BaSr3La2O6 (C2)

This crystal was derived from Ba2LaO3 (C2/c) by replacing 75% of the Ba by Sr in an ordered pattern.

VASP relaxed the cell in r2SCAN, with PBE PAW potentials (O, Sr_sv, Ba_sv_GW, La), a 520 eV cutoff, Gaussian smearing of 0.1 eV. That geometry also served for the hybrid HSE06 (VASP). A copy was also relaxed with PBEsol (VASP) and the machine-learned potential MACE-MPA-0.

Computing times, on virtual CPUs of a shared Intel Xeon server
Method | k-points | One run
r2SCAN (VASP) | 6×5×6 | not given
r2SCAN (GPAW) | 6×5×6 | 16 min on 8 CPUs
PBEsol (VASP) | 6×5×6 | not given
TM (VASP) | 6×5×6 | not given
HSE06 (VASP) | 6×6×6 | not given
MACE-MPA-0 | n/a | under 1 s on 1 CPU
One run is the wall time to compute the 12-atom cell from scratch, at fixed geometry with those k-points, plus any analysis of its bands, orbitals and charges, which differs between methods. HSE06 (VASP) takes its exact exchange from every second k-point along each axis.

HSE06 tends to make a metal's bands too wide and its moments too large, so a GGA is often nearer to measurement. The density of states is a broadened average over interpolated bands, and can be 20% or more from the value at the Fermi level itself. The k-mesh alone can make changes of about 3% in the density of states, so its trend here is hardly resolved.

Monoclinic, C2 (No. 5), with a = 6.383 Å, b = 11.070 Å, c = 6.373 Å, β = 109.4°
O 4c (0.240, 0.4930, 0.742), 4c (0.236, 0.6588, 0.256), 4c (0.261, 0.3482, 0.260)
Sr 2b (0, 0.6670, 1/2), 2a (0, 0.8328, 0), 2b (0, 0.3313, 1/2)
Ba 2a (0, 0.1682, 0)
La 2a (0, 0.5002, 0), 2b (0, 0.0004, 1/2)

Method | Formation energy (eV/atom) | Volume per atom (Å³) | Bulk modulus (GPa) | Density of states within 0.4 eV of E_F (states/eV per atom)
r2SCAN | −2.970 | 17.70 | n/a | 0.27
HSE06 | n/a | n/a | n/a | 0.22
PBEsol | −2.817 | 17.25 | n/a | 0.26
MACE-MPA-0 | −2.833 | 18.77 | 67 | n/a

It has no band gap in r2SCAN. It has none in HSE06 either.

At 0 K, MACE-MPA-0 finds no imaginary vibration at the zone centre. Its r2SCAN energy of mixing from Ba2LaO3 and Sr2LaO3 in the Immm structure is +6 meV/atom.